Relaxed structures: Sn2TiO4

In Sn2TiO4, one Sn atom in 8 was replaced by P or Pd. All runs used one cell of 28 atoms, in which the atoms and the lattice relaxed.

P substituting for Sn in Sn2TiO4 (P42/mbc), 1 in 8, spin-polarized, relaxed in r2SCAN (VASP):
28
Lattice="0 0 5.8599 8.7449 0.0779 0 0.0876 8.218 0" pbc="T T T"
O 3.286 1.186 0
P 1.68 1.565 0
Sn 5.75 2.962 0
O 7.904 3.158 0
O 0.924 5.09 0
Sn 3.085 5.386 0
Sn 7.472 7.096 0
O 5.305 7.267 0
O 1.576 2.604 1.263
Ti 8.765 4.174 1.445
Ti 4.312 0.042 1.483
O 5.678 1.471 1.469
O 7.441 5.559 1.481
O 3.02 6.871 1.463
O 3.252 0.873 2.93
Sn 7.185 1.164 2.93
Sn 2.979 2.987 2.93
O 7.816 3.259 2.93
O 1.169 4.775 2.93
Sn 5.916 5.32 2.93
Sn 1.531 7.054 2.93
O 5.474 7.42 2.93
Ti 4.312 0.042 4.377
O 5.678 1.471 4.391
Ti 8.765 4.174 4.414
O 7.441 5.559 4.379
O 3.02 6.871 4.397
O 1.576 2.604 4.597

P substituting for Sn in Sn2TiO4 (P42/mbc), 1 in 8, spin-polarized, relaxed in PBEsol (VASP):
28
Lattice="0 0 5.8506 8.7952 0.0919 0 0.1032 7.999 0" pbc="T T T"
O 3.326 1.162 0
P 1.698 1.489 0
Sn 5.808 2.971 0
O 7.975 3.058 0
O 0.927 4.984 0
Sn 3.096 5.173 0
Sn 7.516 6.988 0
O 5.33 7.063 0
O 1.581 2.53 1.271
Ti 8.828 4.075 1.439
O 5.691 1.464 1.463
O 7.508 5.447 1.483
O 3.062 6.67 1.459
Ti 4.439 8.041 1.481
O 3.282 0.86 2.925
Sn 7.197 1.093 2.925
Sn 3.003 2.999 2.925
O 7.865 3.176 2.925
O 1.189 4.657 2.925
Sn 5.984 5.102 2.925
Sn 1.567 6.92 2.925
O 5.495 7.216 2.925
O 5.691 1.464 4.388
Ti 8.828 4.075 4.411
O 7.508 5.447 4.368
O 3.062 6.67 4.392
Ti 4.439 8.041 4.37
O 1.581 2.53 4.579

Pd substituting for Sn in Sn2TiO4 (P42/mbc), 1 in 8, spin-polarized, relaxed in r2SCAN (VASP):
28
Lattice="-0.0525 0.0082 5.963 8.6723 -0.1313 -0.0783 -0.1303 8.106 0.0117" pbc="T T T"
O 7.697 3.036 -0.017
O 0.828 5.022 0.001
O 5.185 7.04 -0.027
O 3.669 0.912 0.137
Sn 5.598 2.81 0.234
O 6.015 1.138 1.478
Ti 0.05 3.951 1.499
O 7.335 5.583 1.466
Ti 4.23 8.022 1.54
O 1.323 2.721 1.553
O 2.991 6.569 1.562
Sn 5.772 5.206 2.829
O 7.526 3.117 2.881
Sn 1.335 7.015 2.901
O 3.356 0.757 2.954
Sn 2.713 2.86 3.086
O 0.911 4.914 3.09
Sn 6.979 1.118 3.226
O 5.404 7.382 3.157
O 1.104 2.518 4.412
O 7.112 5.26 4.43
O 5.492 1.599 4.481
Ti -0.079 4.01 4.517
O 2.722 6.806 4.507
Ti 4.248 0.018 4.589
Pd 0.169 0.68 4.914
Sn 7.214 6.761 5.793
Sn 2.908 5.212 5.886

Pd substituting for Sn in Sn2TiO4 (P42/mbc), 1 in 8, spin-polarized, relaxed in PBEsol (VASP):
28
Lattice="-0.0557 0.0243 5.9789 8.6441 -0.0763 -0.084 -0.081 7.9198 0.0345" pbc="T T T"
O 5.187 6.885 0.003
O 3.642 0.958 0.087
O 7.77 2.927 0.061
Sn 5.648 2.859 0.158
Ti 4.3 -0.006 1.501
O 5.914 1.202 1.46
Ti 0.096 3.903 1.523
O 7.382 5.498 1.522
O 1.572 2.905 1.557
O 2.978 6.45 1.591
Sn 5.756 5.07 2.798
O 7.57 3.065 2.867
O 3.338 0.809 2.956
Sn 1.359 6.931 2.972
Sn 6.959 1.067 3.163
Sn 2.784 2.908 3.237
O 0.891 4.858 3.196
O 5.418 7.215 3.152
O 5.504 1.606 4.459
O 1.132 2.446 4.47
Ti -0.072 3.885 4.541
O 6.952 5.034 4.52
O 2.782 6.652 4.529
Ti 4.248 0.039 4.603
Pd 0.192 0.578 4.825
Sn 7.235 6.616 5.796
O 0.717 5.018 5.969
Sn 2.86 5.075 5.961
